Relaxed structures: PbSi4

In PbSi4, a fraction x of the Si atoms was replaced by Ge. Every composition used one cell of 10 atoms with 8 of these sites, and the atoms and the lattice relaxed.

Pb2Si7Ge (Cm), relaxed in PBEsol (VASP):
{"group": "Cm", "cell": {"a": 21.115, "b": 4.033, "c": 5.717, "beta": 105.6}, "sites": [["Ge", "2a", 0.3117, 0.5, 0.3511], ["Pb", "2a", 0.1931, 0.5, 0.4411], ["Pb", "2a", 0.3046, 0, 0.0426], ["Si", "2a", 0.0001, 0.5, 0.2505], ["Si", "2a", 0.0008, 0, 0.4798], ["Si", "2a", 0.0871, 0.5, 0.0639], ["Si", "2a", 0.0892, 0, 0.84], ["Si", "2a", 0.1876, 0, 0.7255], ["Si", "2a", 0.4127, 0.5, 0.6646], ["Si", "2a", 0.4131, 0, 0.8908]]}

Pb2Si3Ge5 (Imm2), relaxed in r2SCAN (VASP):
{"group": "Imm2", "cell": {"a": 4.102, "b": 20.775, "c": 5.849}, "sites": [["Ge", "2a", 0, 0, 0.4803], ["Ge", "4d", 0, 0.1884, 0.5377], ["Ge", "4d", 0, 0.4114, 0.4782], ["Pb", "4d", 0, 0.3044, 0.7479], ["Si", "2b", 0, 0.5, 0.746], ["Si", "4d", 0, 0.0899, 0.7481]]}

Pb2Si3Ge5 (Imm2), relaxed in PBEsol (VASP):
{"group": "Imm2", "cell": {"a": 4.092, "b": 20.726, "c": 5.844}, "sites": [["Ge", "2b", 0, 0.5, 0.5204], ["Ge", "4d", 0, 0.0884, 0.5218], ["Ge", "4d", 0, 0.3119, 0.4618], ["Pb", "4d", 0, 0.1956, 0.2535], ["Si", "2a", 0, 0, 0.2529], ["Si", "4d", 0, 0.4106, 0.2512]]}

Pb2SiGe7 (Imm2), relaxed in PBEsol (VASP):
{"group": "Imm2", "cell": {"a": 4.14, "b": 20.94, "c": 5.907}, "sites": [["Ge", "2a", 0, 0, 0.4735], ["Ge", "4d", 0, 0.0901, 0.7485], ["Ge", "4d", 0, 0.1904, 0.534], ["Ge", "4d", 0, 0.4113, 0.4848], ["Pb", "4d", 0, 0.3045, 0.7479], ["Si", "2b", 0, 0.5, 0.7458]]}

PbGe4 (Imm2), relaxed in PBEsol (VASP):
{"group": "Imm2", "cell": {"a": 4.165, "b": 21.029, "c": 5.94}, "sites": [["Ge", "2a", 0, 0, 0.5175], ["Ge", "2b", 0, 0.5, 0.253], ["Ge", "4d", 0, 0.0912, 0.2511], ["Ge", "4d", 0, 0.1903, 0.4689], ["Ge", "4d", 0, 0.4091, 0.5176], ["Pb", "4d", 0, 0.3035, 0.2522]]}
